Crystal record: MgCu2O4 (Pmna)

This crystal was derived from CaCu2O4 (Pmna) by replacing Ca by Mg.

How was it computed?
Our DFT code relaxed the cell in r2SCAN, with our DFT code's soft PAW datasets, plane waves to 500 eV, Gaussian smearing of 0.02 eV. That geometry also served for the hybrid HSE06 (VASP). A copy was also relaxed with PBEsol (our DFT code).

Computing times, on virtual CPUs of a shared AMD EPYC server
Method | k-points | One run
r2SCAN (our DFT code) | 5×7×3 | 30 s on 1 CPU
PBEsol (our DFT code) | 5×7×3 | 24 s on 1 CPU
r2SCAN+D4 (VASP) | 5×7×3 | not given
TASK (GPAW) | 5×7×3 | not given
DD-r2SCANH (our DFT code) | 3×4×2 | 74 s on 1 CPU
HSE06 (VASP) | 3×4×2 | not given
One run is the wall time to compute the 14-atom cell from scratch, at fixed geometry with those k-points, plus any analysis of its bands, orbitals and charges, which differs between methods. One run of DD-r2SCANH (our DFT code) leaves out the run for its permittivity.

The cell's proportions changed by 25% as it relaxed. A machine-learned potential finds that this structure, once disturbed, distorts and gains at least 56 meV per atom.

What does the calculation predict?
Property | Method and value
Band gap (eV) | r2SCAN gives 0.82, HSE06 gives 1.84, PBEsol gives 0.57
Formation energy (eV/atom) | r2SCAN gives −1.225, PBEsol gives −1.100
Volume per atom (Å³) | r2SCAN gives 10.38, PBEsol gives 10.41
Harmonic-mean electron mass (m_e) | r2SCAN gives 1.221, PBEsol gives 1.218
Harmonic-mean hole mass (m_e) | r2SCAN gives 1.59, PBEsol gives 1.73
Highest TO phonon at Γ (cm⁻¹) | PBEsol gives 729

In r2SCAN the gap is indirect; the valence edge is mainly O p; the conduction edge is mainly Cu d and O p. In VASP, PBEsol gives a band gap of 0.47 eV (while in our DFT code it gives 0.57 eV).

What is known of its stability?
At 0 K, PBEsol finds it unstable, with imaginary vibration at the zone centre (down to 167i cm⁻¹).

Where are the atoms?
The crystal is orthorhombic, Pmna (No. 53), with a = 5.097 Å, b = 3.288 Å, c = 8.673 Å. Its sites are O 4f (0.256, 1/2, 0), 4g (1/4, 0.071, 3/4); Mg 2a (0, 0, 0); Cu 4h (0, 0.332, 0.642). Mg has 4 O at 2.10 Å; Cu has 4 O at 1.80 to 1.84 Å.